Relaxed structures: WSTe

In WSTe, one Te atom in 12 (site 1 of 4) was replaced by P or As. All runs used one cell of 36 atoms, in which the atoms and the lattice relaxed.

WSTe (P3m1), relaxed in r2SCAN+D3(BJ) (VASP):
{"group": "P3m1", "cell": {"a": 3.342, "c": 26.563}, "sites": [["S", "1b", "1/3", "2/3", 0.3242], ["S", "1b", "1/3", "2/3", 0.4374], ["S", "1b", "1/3", "2/3", 0.8011], ["S", "1c", "2/3", "1/3", 0.6875], ["Te", "1b", "1/3", "2/3", 0.9279], ["Te", "1c", "2/3", "1/3", 0.0598], ["Te", "1c", "2/3", "1/3", 0.2014], ["Te", "1c", "2/3", "1/3", 0.5606], ["W", "1b", "1/3", "2/3", 0.1306], ["W", "1b", "1/3", "2/3", 0.6322], ["W", "1c", "2/3", "1/3", 0.3808], ["W", "1c", "2/3", "1/3", 0.8564]]}

P substituting for Te (site 1 of 4) in WSTe (P3m1), 1 in 12, relaxed in r2SCAN+D3(BJ) (VASP):
{"group": "P31m", "cell": {"a": 5.753, "c": 26.451}, "sites": [["P", "1a", 0, 0, 0.932], ["S", "1a", 0, 0, 0.3109], ["S", "2b", "1/3", "2/3", 0.3109], ["S", "3c", 0, 0.3332, 0.5627], ["S", "3c", 0, 0.3336, 0.677], ["S", "3c", 0, 0.3338, 0.198], ["Te", "1a", 0, 0, 0.4389], ["Te", "1a", 0, 0, 0.7984], ["Te", "2b", "1/3", "2/3", 0.4389], ["Te", "2b", "1/3", "2/3", 0.8019], ["Te", "2b", "1/3", "2/3", 0.9438], ["Te", "3c", 0, 0.3317, 0.07], ["W", "1a", 0, 0, 0.1427], ["W", "1a", 0, 0, 0.6199], ["W", "2b", "1/3", "2/3", 0.1423], ["W", "2b", "1/3", "2/3", 0.6198], ["W", "3c", 0, 0.3203, 0.873], ["W", "3c", 0, 0.3333, 0.3666]]}

P substituting for Te (site 1 of 4) in WSTe (P3m1), 1 in 12, relaxed in PBE+D3(BJ) (GPAW):
{"group": "P31m", "cell": {"a": 5.701, "c": 25.731}, "sites": [["P", "1a", 0, 0, 0.9358], ["S", "1a", 0, 0, 0.3092], ["S", "2b", "1/3", "2/3", 0.3092], ["S", "3c", 0, 0.3332, 0.5611], ["S", "3c", 0, 0.3336, 0.6799], ["S", "3c", 0, 0.3342, 0.1986], ["Te", "1a", 0, 0, 0.4422], ["Te", "1a", 0, 0, 0.7963], ["Te", "2b", "1/3", "2/3", 0.4422], ["Te", "2b", "1/3", "2/3", 0.7993], ["Te", "2b", "1/3", "2/3", 0.9469], ["Te", "3c", 0, 0.3306, 0.0655], ["W", "1a", 0, 0, 0.1413], ["W", "1a", 0, 0, 0.6205], ["W", "2b", "1/3", "2/3", 0.1407], ["W", "2b", "1/3", "2/3", 0.6204], ["W", "3c", 0, 0.3212, 0.8734], ["W", "3c", 0, 0.3333, 0.3672]]}

As substituting for Te (site 1 of 4) in WSTe (P3m1), 1 in 12, relaxed in r2SCAN+D3(BJ) (VASP):
{"group": "P31m", "cell": {"a": 5.756, "c": 26.501}, "sites": [["As", "1a", 0, 0, 0.9374], ["S", "1a", 0, 0, 0.3112], ["S", "2b", "1/3", "2/3", 0.3112], ["S", "3c", 0, 0.3333, 0.5625], ["S", "3c", 0, 0.3335, 0.6765], ["S", "3c", 0, 0.3336, 0.1984], ["Te", "1a", 0, 0, 0.4388], ["Te", "1a", 0, 0, 0.7985], ["Te", "2b", "1/3", "2/3", 0.4388], ["Te", "2b", "1/3", "2/3", 0.8008], ["Te", "2b", "1/3", "2/3", 0.9427], ["Te", "3c", 0, 0.3324, 0.0708], ["W", "1a", 0, 0, 0.1432], ["W", "1a", 0, 0, 0.6194], ["W", "2b", "1/3", "2/3", 0.143], ["W", "2b", "1/3", "2/3", 0.6194], ["W", "3c", 0, 0.3242, 0.8718], ["W", "3c", 0, 0.3333, 0.3668]]}

As substituting for Te (site 1 of 4) in WSTe (P3m1), 1 in 12, relaxed in PBE+D3(BJ) (GPAW):
{"group": "P31m", "cell": {"a": 5.705, "c": 25.791}, "sites": [["As", "1a", 0, 0, 0.9408], ["S", "1a", 0, 0, 0.3096], ["S", "2b", "1/3", "2/3", 0.3096], ["S", "3c", 0, 0.3333, 0.5608], ["S", "3c", 0, 0.3335, 0.6792], ["S", "3c", 0, 0.3338, 0.1992], ["Te", "1a", 0, 0, 0.4422], ["Te", "1a", 0, 0, 0.7961], ["Te", "2b", "1/3", "2/3", 0.4422], ["Te", "2b", "1/3", "2/3", 0.7981], ["Te", "2b", "1/3", "2/3", 0.9456], ["Te", "3c", 0, 0.3317, 0.0665], ["W", "1a", 0, 0, 0.1419], ["W", "1a", 0, 0, 0.62], ["W", "2b", "1/3", "2/3", 0.1415], ["W", "2b", "1/3", "2/3", 0.6199], ["W", "3c", 0, 0.3253, 0.872], ["W", "3c", 0, 0.3333, 0.3674]]}
